Computed properties of Ag6In (C2/m)

This crystal was built from Ag6Al (C2/m) by replacing Al by In.

Method
Structure relaxed by r2SCAN in a DFT program. Relaxed separately: the hybrid HSE06, PBEsol and the machine-learned potential MACE-MPA-0.

Computing times, on virtual CPUs of a shared AMD EPYC server
Method | k-points | One run
r2SCAN | 10×10×6 | 2.1 min on 1 CPU
PBEsol | 10×10×6 | 78 s on 1 CPU
r2SCAN+SOC | 10×10×6 | 76 s on 4 CPUs
HSE06 | 8×8×5 | 48 s on 8 CPUs
HISS | 8×8×5 | 53 s on 8 CPUs
MACE-MPA-0 | n/a | under 1 s on 1 CPU
One run is the wall time to compute the 7-atom cell from scratch, at fixed geometry with those k-points, plus any analysis of its bands, orbitals and charges, which differs between methods.

HSE06 tends to make a metal's bands too wide and its moments too large, so a GGA is often nearer to measurement. The density of states is a broadened average over interpolated bands, and can be 20% or more from the value at the Fermi level itself.

Structure
Monoclinic, C2/m (No. 12), with a = 9.221 Å, b = 4.173 Å, c = 6.584 Å, β = 98.5°
In 2a (0, 0, 0)
Ag 4i (0.144, 0, 0.429), 4i (0.716, 0, 0.146), 4i (0.429, 0, 0.291)

Properties
Formation energy (eV/atom): r2SCAN gives −0.029, HSE06 gives −0.045, PBEsol gives −0.040, MACE-MPA-0 gives −0.036
Volume per atom (Å³): r2SCAN gives 17.90, HSE06 gives 18.28, PBEsol gives 17.27, MACE-MPA-0 gives 18.56
Bulk modulus (GPa): PBEsol gives 111, MACE-MPA-0 gives 76
Density of states at E_F (states/eV per atom): r2SCAN gives 0.27, HSE06 gives 0.24, PBEsol gives 0.28
Shear modulus (GPa): PBEsol gives 32, MACE-MPA-0 gives 22
Debye temperature from elasticity (K): PBEsol gives 228, MACE-MPA-0 gives 190
Highest phonon at Γ (cm⁻¹): r2SCAN gives 145, PBEsol gives 157, MACE-MPA-0 gives 130

It has no band gap in r2SCAN. It has none in HSE06 or HISS either. The tight-binding model GFN1-xTB has no result, as its cell changes shape by over a third as it relaxes.

Stability
At 0 K, r2SCAN finds no imaginary vibration at the zone centre.